Relaxed structures: SnS

In SnS, one Sn atom in 16 was replaced by Nb or Pd. All runs used one cell of 32 atoms, in which the atoms and the lattice relaxed.

SnS (Pnma), relaxed in PBE0:
{"group": "Pnma", "cell": {"a": 11.387, "b": 3.953, "c": 4.515}, "sites": [["S", "4c", 0.1528, 0.25, 0.514], ["Sn", "4c", 0.1218, 0.75, 0.1344]]}

Nb substituting for Sn in SnS (Pnma), 1 in 16, spin-polarized, relaxed in HSE06:
32
Lattice="-0.0193 0 -8.7348 -0.0096 -7.944 -4.3674 -11.5352 0 -0.024" pbc="T T T"
Sn -4.381 -6.951 -11.402
S -1.78 -6.951 -11.028
S -9.832 -5.139 -11.027
Sn -7.299 -4.991 -10.424
Sn -1.406 -4.969 -9.29
Sn -1.508 -0.981 -9.252
S -3.995 -4.961 -8.819
S -4.057 -0.995 -8.797
S -7.603 -3.008 -8.681
S -7.638 -6.951 -8.647
Sn -10.158 -2.657 -8.39
Sn -10.186 -6.951 -8.059
Sn -4.384 -6.951 -7.132
Sn -4.366 -2.988 -7.067
S -9.822 -0.819 -6.66
S -1.821 -6.951 -6.612
S -1.784 -2.999 -6.618
S -9.743 -5.168 -6.146
Sn -7.29 -0.967 -6.057
Sn -7.114 -4.962 -6.024
Sn -1.498 -4.977 -4.884
Sn -1.397 -0.989 -4.922
S -3.985 -0.997 -4.452
S -4.047 -4.963 -4.43
S -7.372 -6.951 -4.335
S -7.594 -2.95 -4.314
Nb -9.85 -6.951 -4.144
Sn -10.148 -3.301 -4.022
Sn -4.356 -2.97 -2.699
S -1.774 -2.959 -2.251
S -9.733 -0.79 -1.778
Sn -7.104 -0.996 -1.656

Nb substituting for Sn in SnS (Pnma), 1 in 16, spin-polarized, relaxed in PBEsol (doubtful):
32
Lattice="-0.001 0 -8.0808 -0.0005 -7.9057 -4.0404 -11.4793 0 0.0009" pbc="T T T"
Sn -4.329 -6.918 -10.279
S -1.708 -6.918 -10.161
S -9.758 -5.158 -10.24
Sn -7.105 -4.958 -9.861
Sn -1.368 -4.922 -8.287
Sn -1.452 -0.961 -8.287
S -3.994 -4.926 -8.143
S -4.074 -0.987 -8.144
S -7.501 -6.918 -7.991
S -7.565 -3.026 -8.007
Sn -10.146 -6.918 -7.888
Sn -10.165 -2.752 -7.925
Sn -4.358 -6.918 -6.302
Sn -4.333 -2.962 -6.255
S -9.757 -0.771 -6.2
S -1.738 -6.918 -6.121
S -1.68 -2.976 -6.116
S -9.74 -5.142 -5.763
Sn -7.065 -4.902 -5.842
Sn -7.104 -0.971 -5.82
Sn -1.451 -4.969 -4.246
Sn -1.368 -1.008 -4.246
S -4.074 -4.942 -4.103
S -3.994 -1.004 -4.102
S -7.468 -6.918 -3.989
S -7.564 -2.903 -3.967
Nb -9.852 -6.918 -3.943
Sn -10.165 -3.177 -3.885
Sn -4.333 -2.967 -2.214
S -1.679 -2.953 -2.075
Sn -7.064 -1.027 -1.802
S -9.74 -0.788 -1.722

Nb substituting for Sn in SnS (Pnma), 1 in 16, spin-polarized, relaxed in r2SCAN:
32
Lattice="-0.0111 0 -8.8205 -0.0056 -7.9311 -4.4103 -11.5322 0 -0.0135" pbc="T T T"
Sn -4.376 -6.94 -11.51
S -9.823 -5.138 -11.155
S -1.77 -6.94 -11.115
Sn -7.284 -4.986 -10.512
Sn -1.389 -4.962 -9.38
Sn -1.487 -0.974 -9.339
S -3.986 -4.952 -8.89
S -4.046 -0.992 -8.862
S -7.592 -3.009 -8.773
S -7.634 -6.94 -8.736
Sn -10.157 -2.656 -8.47
Sn -10.189 -6.94 -8.115
Sn -4.381 -6.94 -7.205
Sn -4.358 -2.985 -7.134
S -1.812 -6.94 -6.661
S -1.767 -2.998 -6.663
S -9.818 -0.811 -6.744
S -9.738 -5.154 -6.205
Sn -7.096 -4.945 -6.075
Sn -7.278 -0.962 -6.102
Sn -1.384 -0.986 -4.97
Sn -1.481 -4.974 -4.928
S -4.041 -4.956 -4.451
S -3.98 -0.996 -4.48
S -7.382 -6.94 -4.388
S -7.586 -2.94 -4.362
Nb -9.855 -6.94 -4.189
Sn -10.151 -3.292 -4.059
Sn -4.353 -2.964 -2.723
S -1.761 -2.951 -2.253
S -9.733 -0.795 -1.795
Sn -7.091 -1.004 -1.665

Nb substituting for Sn in SnS (Pnma), 1 in 16, spin-polarized, relaxed in PBE0:
32
Lattice="-0.0206 0 -8.7771 -0.0103 -7.9261 -4.3886 -11.5284 0 -0.0259" pbc="T T T"
Sn -4.383 -6.935 -11.471
S -1.787 -6.935 -11.081
S -9.829 -5.123 -11.086
Sn -7.3 -4.98 -10.466
Sn -1.406 -4.961 -9.349
Sn -1.501 -0.978 -9.314
S -3.993 -4.951 -8.86
S -4.045 -0.992 -8.841
S -7.639 -6.935 -8.692
S -7.601 -3.003 -8.722
Sn -10.153 -2.671 -8.404
Sn -10.182 -6.935 -8.073
Sn -4.388 -6.935 -7.176
Sn -4.364 -2.98 -7.114
S -9.819 -0.821 -6.697
S -1.827 -6.935 -6.647
S -1.785 -2.993 -6.65
S -9.738 -5.144 -6.18
Sn -7.29 -0.964 -6.077
Sn -7.113 -4.947 -6.043
Sn -1.396 -0.984 -4.961
Sn -1.49 -4.967 -4.925
S -4.034 -4.953 -4.453
S -3.982 -0.994 -4.471
S -7.366 -6.935 -4.361
S -7.591 -2.941 -4.333
Nb -9.844 -6.935 -4.169
Sn -10.143 -3.274 -4.016
Sn -4.354 -2.964 -2.726
S -1.775 -2.952 -2.261
S -9.728 -0.801 -1.792
Sn -7.102 -0.997 -1.654

Pd substituting for Sn in SnS (Pnma), 1 in 16, relaxed in HSE06:
32
Lattice="-0.0728 0 -9.1301 -0.0364 -7.918 -4.565 -11.0594 0 -0.1021" pbc="T T T"
Pd -9.938 -6.928 -12.297
Sn -4.043 -6.928 -12.021
S -1.311 -6.928 -11.514
S -9.55 -4.764 -11.464
Sn -6.984 -4.956 -10.991
Sn -1.286 -4.88 -9.782
S -7.285 -6.928 -9.273
S -3.872 -4.955 -9.324
S -7.257 -2.993 -9.199
S -3.893 -0.969 -9.173
Sn -9.818 -6.928 -8.663
Sn -9.824 -2.994 -8.685
Sn -4.275 -6.928 -7.612
Sn -4.26 -3.007 -7.547
S -1.718 -6.928 -6.998
S -9.503 -4.948 -6.963
S -1.707 -3 -6.954
S -9.514 -1.175 -6.899
Sn -6.947 -0.983 -6.426
Sn -7.062 -5.089 -6.082
Sn -1.272 -4.974 -5.28
Sn -1.25 -1.059 -5.217
S -3.835 -0.983 -4.759
S -3.856 -4.97 -4.608
S -7.221 -2.946 -4.634
S -7.807 -6.928 -4.269
Sn -9.788 -2.944 -4.12
Sn -4.223 -2.932 -2.982
S -1.671 -2.939 -2.389
S -9.466 -0.99 -2.398
Sn -7.026 -0.85 -1.517
Sn -1.235 -0.965 -0.715

Pd substituting for Sn in SnS (Pnma), 1 in 16, relaxed in PBEsol:
32
Lattice="-0.0668 0 -8.5132 -0.0334 -7.9629 -4.2566 -10.9261 0 -0.0893" pbc="T T T"
Pd -9.83 -6.968 -11.535
Sn -4.076 -6.968 -11.138
S -1.312 -6.968 -10.806
S -9.431 -4.828 -10.667
Sn -6.832 -5.018 -10.323
Sn -1.292 -4.921 -9.016
S -3.888 -4.997 -8.7
S -7.125 -6.968 -8.553
S -3.914 -0.975 -8.628
S -7.092 -3.039 -8.524
Sn -9.708 -6.968 -8.175
Sn -9.693 -3.019 -8.203
Sn -4.225 -6.968 -6.918
Sn -4.244 -3.003 -6.922
S -1.63 -6.968 -6.543
S -1.658 -3 -6.526
S -9.434 -4.955 -6.441
S -9.398 -1.144 -6.41
Sn -6.798 -0.954 -6.066
Sn -6.922 -5.064 -5.823
Sn -1.23 -4.991 -4.79
Sn -1.258 -1.051 -4.759
S -3.881 -4.998 -4.372
S -3.854 -0.975 -4.444
S -7.059 -2.933 -4.268
S -7.657 -6.968 -4.032
Sn -9.659 -2.954 -3.947
Sn -4.211 -2.969 -2.665
S -1.624 -2.972 -2.269
S -9.4 -1.017 -2.184
Sn -6.889 -0.908 -1.566
Sn -1.196 -0.982 -0.534

Pd substituting for Sn in SnS (Pnma), 1 in 16, relaxed in r2SCAN:
32
Lattice="-0.0688 0 -9.2246 -0.0344 -7.9112 -4.6123 -11.048 0 -0.0984" pbc="T T T"
Pd -9.933 -6.922 -12.449
Sn -4.041 -6.922 -12.15
S -1.323 -6.922 -11.639
S -9.545 -4.758 -11.582
Sn -6.973 -4.948 -11.093
Sn -1.27 -4.877 -9.895
S -7.273 -6.922 -9.375
S -3.864 -4.953 -9.401
S -7.245 -2.993 -9.297
S -3.877 -0.97 -9.254
Sn -9.818 -2.989 -8.758
Sn -9.809 -6.922 -8.746
Sn -4.27 -6.922 -7.692
Sn -4.258 -3.006 -7.629
S -1.71 -6.922 -7.052
S -9.489 -4.948 -7.039
S -1.702 -3.002 -7.007
S -9.51 -1.175 -6.97
Sn -6.938 -0.985 -6.481
Sn -7.045 -5.083 -6.14
Sn -1.25 -4.976 -5.334
Sn -1.235 -1.057 -5.283
S -3.829 -0.98 -4.789
S -7.21 -2.94 -4.685
S -3.842 -4.964 -4.642
S -7.803 -6.922 -4.353
Sn -9.784 -2.945 -4.146
Sn -4.224 -2.927 -3.016
S -1.668 -2.931 -2.395
S -9.455 -0.985 -2.427
Sn -7.011 -0.851 -1.528
Sn -1.216 -0.957 -0.721

Pd substituting for Sn in SnS (Pnma), 1 in 16, relaxed in PBE0:
32
Lattice="-0.0704 0 -9.1503 -0.0352 -7.9119 -4.5751 -11.0679 0 -0.0993" pbc="T T T"
Pd -9.943 -6.923 -12.323
Sn -4.043 -6.923 -12.058
S -1.306 -6.923 -11.544
S -9.556 -4.759 -11.489
Sn -6.99 -4.952 -11.008
Sn -1.287 -4.876 -9.81
S -7.288 -6.923 -9.29
S -3.87 -4.951 -9.34
S -7.262 -2.991 -9.215
S -3.889 -0.968 -9.196
Sn -9.819 -6.923 -8.67
Sn -9.827 -2.993 -8.694
Sn -4.275 -6.923 -7.633
Sn -4.26 -3.002 -7.571
S -1.718 -6.923 -7.011
S -9.508 -4.947 -6.97
S -1.709 -2.997 -6.97
S -9.521 -1.175 -6.914
Sn -6.955 -0.982 -6.433
Sn -7.069 -5.085 -6.088
Sn -1.271 -4.971 -5.299
Sn -1.252 -1.058 -5.235
S -3.835 -0.983 -4.765
S -3.854 -4.966 -4.621
S -7.227 -2.943 -4.64
S -7.81 -6.923 -4.269
Sn -9.792 -2.941 -4.119
Sn -4.225 -2.932 -2.996
S -1.674 -2.937 -2.394
S -9.473 -0.987 -2.395
Sn -7.034 -0.849 -1.513
Sn -1.236 -0.963 -0.724
